Relaxed structures: ZrO2

The crystal structure of ZrO2 was changed from rutile to Pca21 or anatase. The composition was held, and the atoms and the lattice relaxed within each structure's symmetry.

ZrO2 (P42/mnm), relaxed in RPBE:
{"group": "P4_2/mnm", "cell": {"a": 4.94, "c": 3.278}, "sites": [["O", "4g", 0.1939, 0.1939, 0.5], ["Zr", "2a", 0, 0, 0]]}

ZrO2 (Pca21), relaxed in RPBE:
{"group": "Pca2_1", "cell": {"a": 5.388, "b": 5.129, "c": 5.166}, "sites": [["O", "4a", 0.1373, 0.94, 0.101], ["O", "4a", 0.2182, 0.4699, 0.5022], ["Zr", "4a", 0.0304, 0.7357, 0.7529]]}

ZrO2 (I41/amd), relaxed in RPBE:
{"group": "I4_1/amd", "origin": 2, "cell": {"a": 4.055, "c": 10.834}, "sites": [["O", "8e", 0, 0.25, 0.076], ["Zr", "4a", 0, 0.25, 0.875]]}
